Relaxed structures: NbTa5

In NbTa5, a fraction x of the Ta atoms was replaced by Ru. Every composition used one cell of 6 atoms with 5 of these sites, and the atoms and the lattice relaxed.

NbTa5 (Cmmm), relaxed in r2SCAN (our DFT code):
{"group": "Cmmm", "cell": {"a": 3.301, "b": 14.039, "c": 4.674}, "sites": [["Nb", "2a", 0, 0, 0], ["Ta", "2c", 0, 0.5, 0.5], ["Ta", "4i", 0, 0.3337, 0], ["Ta", "4j", 0, 0.1673, 0.5]]}

NbTa5 (Cmmm), relaxed in PBEsol (our DFT code):
{"group": "Cmmm", "cell": {"a": 3.282, "b": 13.912, "c": 4.64}, "sites": [["Nb", "2a", 0, 0, 0], ["Ta", "2c", 0, 0.5, 0.5], ["Ta", "4i", 0, 0.3337, 0], ["Ta", "4j", 0, 0.1673, 0.5]]}

NbTa5 (Cmmm), relaxed in BEEF-vdW (VASP):
{"group": "Cmmm", "cell": {"a": 3.321, "b": 14.105, "c": 4.698}, "sites": [["Nb", "2a", 0, 0, 0], ["Ta", "2c", 0, 0.5, 0.5], ["Ta", "4i", 0, 0.3338, 0], ["Ta", "4j", 0, 0.1673, 0.5]]}

NbTa5 (Cmmm), relaxed in r2SCAN+rVV10 (our DFT code):
{"group": "Cmmm", "cell": {"a": 3.292, "b": 13.992, "c": 4.66}, "sites": [["Nb", "2a", 0, 0, 0], ["Ta", "2c", 0, 0.5, 0.5], ["Ta", "4i", 0, 0.3337, 0], ["Ta", "4j", 0, 0.1673, 0.5]]}

NbTa5 (Cmmm), relaxed in HSE06 (our DFT code):
{"group": "Cmmm", "cell": {"a": 3.311, "b": 13.998, "c": 4.678}, "sites": [["Nb", "2a", 0, 0, 0], ["Ta", "2c", 0, 0.5, 0.5], ["Ta", "4i", 0, 0.3341, 0], ["Ta", "4j", 0, 0.1673, 0.5]]}

NbTa3Ru2 (Amm2), relaxed in r2SCAN (our DFT code):
{"group": "Amm2", "cell": {"a": 4.546, "b": 3.169, "c": 13.666}, "sites": [["Nb", "2a", 0, 0, 0.9988], ["Ru", "2a", 0, 0, 0.3298], ["Ru", "2b", 0.5, 0, 0.1697], ["Ta", "2a", 0, 0, 0.669], ["Ta", "2b", 0.5, 0, 0.5022], ["Ta", "2b", 0.5, 0, 0.8305]]}

NbTa3Ru2 (Amm2), relaxed in PBEsol (our DFT code):
{"group": "Amm2", "cell": {"a": 4.519, "b": 3.159, "c": 13.551}, "sites": [["Nb", "2a", 0, 0, 0.9987], ["Ru", "2a", 0, 0, 0.3304], ["Ru", "2b", 0.5, 0, 0.1693], ["Ta", "2a", 0, 0, 0.6691], ["Ta", "2b", 0.5, 0, 0.5023], ["Ta", "2b", 0.5, 0, 0.8303]]}

NbTa2Ru3 (Cmmm), relaxed in PBEsol (our DFT code):
{"group": "Cmmm", "cell": {"a": 3.129, "b": 13.628, "c": 4.392}, "sites": [["Nb", "2a", 0, 0, 0], ["Ru", "2c", 0, 0.5, 0.5], ["Ru", "4i", 0, 0.3441, 0], ["Ta", "4j", 0, 0.167, 0.5]]}

NbTa2Ru3 (Cmmm), relaxed in BEEF-vdW (VASP):
{"group": "Cmmm", "cell": {"a": 3.16, "b": 13.822, "c": 4.457}, "sites": [["Nb", "2a", 0, 0, 0], ["Ru", "2c", 0, 0.5, 0.5], ["Ru", "4i", 0, 0.3446, 0], ["Ta", "4j", 0, 0.1669, 0.5]]}

NbTa2Ru3 (Cmmm), relaxed in r2SCAN+rVV10 (our DFT code):
{"group": "Cmmm", "cell": {"a": 3.125, "b": 13.707, "c": 4.415}, "sites": [["Nb", "2a", 0, 0, 0], ["Ru", "2c", 0, 0.5, 0.5], ["Ru", "4i", 0, 0.3449, 0], ["Ta", "4j", 0, 0.1672, 0.5]]}

NbTa2Ru3 (Cmmm), relaxed in HSE06 (our DFT code):
{"group": "Cmmm", "cell": {"a": 3.121, "b": 13.833, "c": 4.397}, "sites": [["Nb", "2a", 0, 0, 0], ["Ru", "2c", 0, 0.5, 0.5], ["Ru", "4i", 0, 0.3481, 0], ["Ta", "4j", 0, 0.1675, 0.5]]}

NbTaRu4 (Amm2), unstable to distortion according to a learned potential, relaxed in PBEsol (our DFT code):
{"group": "Amm2", "cell": {"a": 4.341, "b": 3.132, "c": 13.288}, "sites": [["Nb", "2a", 0, 0, 0.995], ["Ru", "2a", 0, 0, 0.3496], ["Ru", "2a", 0, 0, 0.6633], ["Ru", "2b", 0.5, 0, 0.5039], ["Ru", "2b", 0.5, 0, 0.8177], ["Ta", "2b", 0.5, 0, 0.1704]]}

NbRu5 (Cmmm), relaxed in BEEF-vdW (VASP):
{"group": "Cmmm", "cell": {"a": 3.86, "b": 11.826, "c": 3.847}, "sites": [["Nb", "2a", 0, 0, 0], ["Ru", "2c", 0, 0.5, 0.5], ["Ru", "4i", 0, 0.3265, 0], ["Ru", "4j", 0, 0.1722, 0.5]]}

NbRu5 (Cmmm), relaxed in r2SCAN+rVV10 (our DFT code):
{"group": "Cmmm", "cell": {"a": 3.816, "b": 11.711, "c": 3.801}, "sites": [["Nb", "2a", 0, 0, 0], ["Ru", "2c", 0, 0.5, 0.5], ["Ru", "4i", 0, 0.3257, 0], ["Ru", "4j", 0, 0.1731, 0.5]]}

NbRu5 (Cmmm), relaxed in HSE06 (our DFT code):
{"group": "Cmmm", "cell": {"a": 3.804, "b": 11.693, "c": 3.781}, "sites": [["Nb", "2a", 0, 0, 0], ["Ru", "2c", 0, 0.5, 0.5], ["Ru", "4i", 0, 0.3238, 0], ["Ru", "4j", 0, 0.1736, 0.5]]}
